Trigonal Ag6N2O6SeS from first principles

Ag6N2O6SeS was derived from Ag3NO3Se (R3c) by replacing 50% of the Se by S in an ordered pattern.

How was it computed?
The geometry is from HSE06 (our DFT code, 420 eV cutoff) under symmetry constraints. Values from r2SCAN (our DFT code), the hybrid PBE0+SOC (our DFT code) and the machine-learned potential MACE-MPA-0 follow a separate relaxation.

Computing times, on virtual CPUs of a shared AMD EPYC server
Method | k-points | One run
HSE06 (our DFT code) | 4×4×4 | 77 s on 4 CPUs
r2SCAN (our DFT code) | 4×4×4 | 54 s on 1 CPU
r2SCAN+rVV10 (our DFT code) | 4×4×4 | 24 s on 1 CPU
HLE17 (VASP) | 4×4×4 | not given
PBE0+SOC (our DFT code) | 3×3×3 | 2.6 min on 8 CPUs
MACE-MPA-0 | n/a | under 1 s on 1 CPU
One run is the wall time to compute the 16-atom cell from scratch, at fixed geometry with those k-points, plus any analysis of its bands, orbitals and charges, which differs between methods. Semilocal runs correct the energies, forces and stresses of PBE0+SOC (our DFT code) for a coarse k-mesh, and a single run's time leaves them out.

The formation energy's elemental references include the S8 molecule. PBE0 is a global hybrid on PBE. PBE0 typically makes a semiconductor's gap 0.5 eV too wide.

Where are the atoms?
The crystal is trigonal, R3 (No. 146, hexagonal axes), with a = 8.505 Å, c = 11.765 Å. Its sites are N 3a (0, 0, 0.0892), 3a (0, 0, 0.5711); O 9b (0.0286, 0.1762, 0.2674), 9b (0.4642, 0.2770, 0.1027); S 3a (0, 0, 0.2222); Se 3a (0, 0, 0.7172); Ag 9b (0.0833, 0.2565, 0.0088), 9b (0.0724, 0.5935, 0.1697). Se has 1 N at 1.72 and 3 O at 1.66 Å; S has 1 N at 1.56 and 3 O at 1.49 Å.

What does the calculation predict?
Property | HSE06 | r2SCAN | PBE0+SOC | MACE-MPA-0
Band gap (eV) | 2.36 | 1.32 | 3.08 | n/a
Formation energy (eV/atom) | −0.207 | −0.268 | n/a | −0.307
Volume per atom (Å³) | 15.35 | 14.53 | 15.24 | 15.50
Bulk modulus (GPa) | n/a | n/a | 31 | 34
Harmonic-mean electron mass (m_e) | n/a | 0.554 | n/a | n/a
Shear modulus (GPa) | n/a | n/a | 11 | 11
Debye temperature from elasticity (K) | n/a | n/a | 185 | 185

In HSE06 the gap is indirect.

What is known of its stability?
At 0 K, HSE06 finds no imaginary vibration at the zone centre.